Relaxed structures: Cs3CoF6

Films of Cs3CoF6 with (110) faces were cut to different thicknesses. Each has the bulk's composition, and bare surfaces. The in-plane lattice was held at the bulk's, and all atoms relaxed.

The (110) surface of Cs3CoF6 (Fm-3m), 6.8 Å film, spin-polarized, not the ground state, relaxed in PBE (doubtful: the cells may differ in a second way, such as a distortion that only some of them made, so their differences needn't come from the stated change):
20
Lattice="6.7764 0 0 0 9.5833 0 0 0 19.1521" pbc="T T F"
F 1.908 4.792 7.092
F 4.869 4.792 7.092
Cs 3.388 0 7.409
Cs 0 2.723 8.127
Cs 0 6.86 8.127
F 3.388 2.776 8.231
F 3.388 6.807 8.231
Co 3.388 4.792 8.253
F 1.357 0 9.388
F 5.42 0 9.388
F 2.032 4.792 9.764
F 4.745 4.792 9.764
Co 0 0 10.899
F 0 2.016 10.921
F 0 7.568 10.921
Cs 3.388 2.069 11.025
Cs 3.388 7.515 11.025
Cs 0 4.792 11.743
F 1.481 0 12.06
F 5.296 0 12.06
